Relaxed structures: Zn6S4SeTe

One point defect at a time was put into Zn6S4SeTe: Zn vacancy (site 3 of 6); Te-on-Zn antisite (site 4 of 6); S interstitial. The perfect cell has 36 atoms. Its lattice was held, and the atoms relaxed.

A neutral Zn vacancy (site 3 of 6) in Zn6S4SeTe (P3m1), 36-atom cell, relaxed in PBEsol:
{"group": "P31m", "cell": {"a": 6.759, "c": 19.182}, "sites": [["S", "3c", 0, 0.3337, 0.1213], ["S", "3c", 0, 0.3373, 0.637], ["S", "3c", 0, 0.6672, 0.9625], ["S", "3c", 0, 0.6673, 0.2794], ["Se", "1a", 0, 0, 0.7852], ["Se", "2b", "1/3", "2/3", 0.7981], ["Te", "1a", 0, 0, 0.4552], ["Te", "2b", "1/3", "2/3", 0.453], ["Zn", "1a", 0, 0, 0.3162], ["Zn", "2b", "1/3", "2/3", 0.3144], ["Zn", "2b", "1/3", "2/3", 0.6694], ["Zn", "3c", 0, 0.3334, 0.9981], ["Zn", "3c", 0, 0.3371, 0.523], ["Zn", "3c", 0, 0.6672, 0.1564], ["Zn", "3c", 0, 0.6825, 0.8402]]}

A neutral Te-on-Zn antisite (site 4 of 6) in Zn6S4SeTe (P3m1), 36-atom cell, relaxed in PBEsol:
36
Lattice="0 6.7589 0 -5.8534 -3.3794 0 0 0 19.1817" pbc="T T T"
Zn -0.083 2.298 0.014
S -3.89 1.853 2.187
S -1.601 5.818 2.187
S -0.168 2.347 2.271
Zn -1.885 1.166 3.091
Zn -0.004 4.425 3.091
Te -3.262 4.133 3.234
S -2.052 1.152 5.406
S -0.074 4.576 5.406
S -4.044 -2.174 5.679
Zn -2.006 3.408 6.084
Zn -0.168 0.023 6.184
Zn -4.009 0.13 6.184
Te -1.963 3.384 8.713
Te -3.927 0.016 8.768
Te -0.029 0.009 8.768
Zn -1.975 -1.141 9.88
Zn -3.904 2.277 9.88
Zn -0.036 2.271 9.889
S -1.974 -1.115 12.166
S -3.926 2.263 12.166
S -0.032 2.269 12.172
Zn -3.928 0.005 12.848
Zn -0.02 0.015 12.848
Zn -1.986 3.397 12.855
Se -3.921 -0.009 15.271
Se -0.004 0.016 15.271
Se -1.992 3.4 15.275
Zn -1.968 1.138 16.088
Zn -0.021 4.511 16.088
Zn -3.927 -2.241 16.195
S -1.974 1.145 18.381
S -0.03 4.513 18.381
S -3.937 -2.236 18.512
Zn -1.955 -1.092 19.068
Zn -3.937 2.235 19.068

A neutral S interstitial in Zn6S4SeTe (P3m1), 36-atom cell, relaxed in PBEsol:
37
Lattice="0 6.7589 0 -5.8534 -3.3794 0 0 0 19.1817" pbc="T T T"
S -5.794 -1.16 2.205
S -3.849 2.207 2.205
S -1.944 5.621 2.183
Zn -5.846 1.115 2.793
Zn -1.88 1.103 2.875
Zn -3.854 4.444 2.874
S -5.845 1.108 5.066
S -1.771 1.077 5.182
S -3.781 4.356 5.182
Zn -3.639 -0.168 5.678
Zn -5.728 3.277 5.9
Zn -1.812 3.303 5.899
S -4.721 0.494 7.456
Te -5.789 -3.317 8.591
Te -1.962 3.311 8.59
Te -3.853 -0.016 9.583
Zn -1.659 5.477 9.836
Zn -0.204 2.152 10.02
Zn -3.905 2.498 10.02
S -1.954 -1.118 12.164
S -0.13 2.256 12.31
S -3.964 2.375 12.31
Zn -3.962 0.042 12.811
Zn -0.088 0.03 12.968
Zn -2.014 3.451 12.968
Se -3.915 0.009 15.242
Se -0.03 0.003 15.359
Se -1.967 3.406 15.359
Zn -3.929 -2.223 16.125
Zn -5.842 1.121 16.144
Zn -1.989 1.137 16.126
S -5.837 1.114 18.432
S -1.944 1.12 18.412
S -3.897 4.498 18.412
Zn -5.84 -1.145 19.085
Zn -3.883 2.245 19.085
Zn -1.95 5.628 19.064
